Relaxed structures: BaAuInAs2

A uniaxial stress strained BaAuInAs2 along [0001]. Positive strain is tensile. Indices refer to the conventional cell of the ordered crystal (P3m1). The atoms and the rest of the lattice relaxed, so that the only stress is the imposed one.

BaAuInAs2 (P3m1), -3% uniaxial strain along [0001], relaxed in PBEsol (GPAW):
{"group": "P3m1", "cell": {"a": 4.475, "c": 7.656}, "sites": [["As", "1a", 0, 0, 0.7112], ["As", "1c", "2/3", "1/3", 0.244], ["Au", "1c", "2/3", "1/3", 0.6947], ["Ba", "1b", "1/3", "2/3", 0.9782], ["In", "1a", 0, 0, 0.3719]]}

BaAuInAs2 (P3m1), -1.5% uniaxial strain along [0001], relaxed in PBEsol (GPAW):
{"group": "P3m1", "cell": {"a": 4.463, "c": 7.774}, "sites": [["As", "1a", 0, 0, 0.708], ["As", "1c", "2/3", "1/3", 0.244], ["Au", "1c", "2/3", "1/3", 0.6984], ["Ba", "1b", "1/3", "2/3", 0.9771], ["In", "1a", 0, 0, 0.3725]]}

BaAuInAs2 (P3m1), +1.5% uniaxial strain along [0001], relaxed in PBEsol (GPAW):
{"group": "P3m1", "cell": {"a": 4.44, "c": 8.011}, "sites": [["As", "1a", 0, 0, 0.7024], ["As", "1c", "2/3", "1/3", 0.2446], ["Au", "1c", "2/3", "1/3", 0.7042], ["Ba", "1b", "1/3", "2/3", 0.9752], ["In", "1a", 0, 0, 0.3735]]}

BaAuInAs2 (P3m1), +3% uniaxial strain along [0001], relaxed in PBEsol (GPAW):
{"group": "P3m1", "cell": {"a": 4.43, "c": 8.13}, "sites": [["As", "1a", 0, 0, 0.7], ["As", "1c", "2/3", "1/3", 0.245], ["Au", "1c", "2/3", "1/3", 0.7067], ["Ba", "1b", "1/3", "2/3", 0.9742], ["In", "1a", 0, 0, 0.374]]}

BaAuInAs2 (P3m1), +3% uniaxial strain along [0001], other dimensions held, relaxed in PBEsol (GPAW):
{"group": "P3m1", "cell": {"a": 4.451, "c": 8.13}, "sites": [["As", "1a", 0, 0, 0.7002], ["As", "1c", "2/3", "1/3", 0.2452], ["Au", "1c", "2/3", "1/3", 0.707], ["Ba", "1b", "1/3", "2/3", 0.9738], ["In", "1a", 0, 0, 0.3737]]}
